Hexagonal SrCuAs from first principles

The starting structure is a calculated one from the Alexandria database (agm003161183).

r2SCAN: meta-GGA DFT (our DFT code), gave the structure
PBEsol: plane-wave DFT (our DFT code), relaxed for itself
PET-OMat-S: machine-learned potential, relaxed for itself

Computing times, on virtual CPUs of a shared AMD EPYC server
Method | k-points | One run
r2SCAN (our DFT code) | 11×11×9 | 47 s on 1 CPU
r2SCAN (VASP) | 11×11×9 | not given
PBEsol (our DFT code) | 11×11×9 | 27 s on 1 CPU
r2SCAN-L (VASP) | 11×11×9 | not given
r2SCAN+SOC (our DFT code) | 11×11×9 | 66 s on 1 CPU
PET-OMat-S | n/a | under 1 s on 1 CPU
One run is the wall time to compute the 3-atom cell from scratch, at fixed geometry with those k-points, plus any analysis of its bands, orbitals and charges, which differs between methods.

The Fermi velocity is from interpolated bands, which at times puts it 10 to 20% too low. The density of states is a broadened average over interpolated bands, and can be 20% or more from the value at the Fermi level itself.

Hexagonal, P-6m2 (No. 187), with a = 4.208 Å, c = 4.389 Å
Cu 1d (1/3, 2/3, 1/2)
As 1f (2/3, 1/3, 1/2)
Sr 1a (0, 0, 0)

Property | r2SCAN | PBEsol | PET-OMat-S
Formation energy (eV/atom) | −0.924 | −0.792 | −0.773
Volume per atom (Å³) | 22.44 | 21.79 | 22.87
Bulk modulus (GPa) | n/a | 65 | 55
Density of states at E_F (states/eV per atom) | 0.18 | 0.25 | n/a
Shear modulus (GPa) | n/a | 42 | 37
Debye temperature from elasticity (K) | n/a | 320 | 301
Highest phonon at Γ (cm⁻¹) | n/a | 214 | 196
Mean Fermi velocity (10⁵ m/s) | 3.3 | 3.5 | n/a

It has no band gap in r2SCAN.

A sample of this composition has been made, with a cell that fits P63/mmc (Mewis, 1978).

At 0 K, PBEsol finds no imaginary vibration at the zone centre.